Relaxed structures: Sr2TiMnO6

In Sr2TiMnO6, a fraction x of the Ti atoms was replaced by Zr. Every composition used one cell of 20 atoms with 2 of these sites, and the atoms and the lattice relaxed.

Sr2ZrMnO6 (P4/mmm), spin-polarized, relaxed in LDA (VASP):
{"group": "P4/mmm", "cell": {"a": 3.975, "c": 7.762}, "sites": [["Mn", "1d", 0.5, 0.5, 0.5], ["O", "2e", 0, 0.5, 0.5], ["O", "2f", 0, 0.5, 0], ["O", "2h", 0.5, 0.5, 0.267], ["Sr", "2g", 0, 0, 0.2693], ["Zr", "1c", 0.5, 0.5, 0]]}
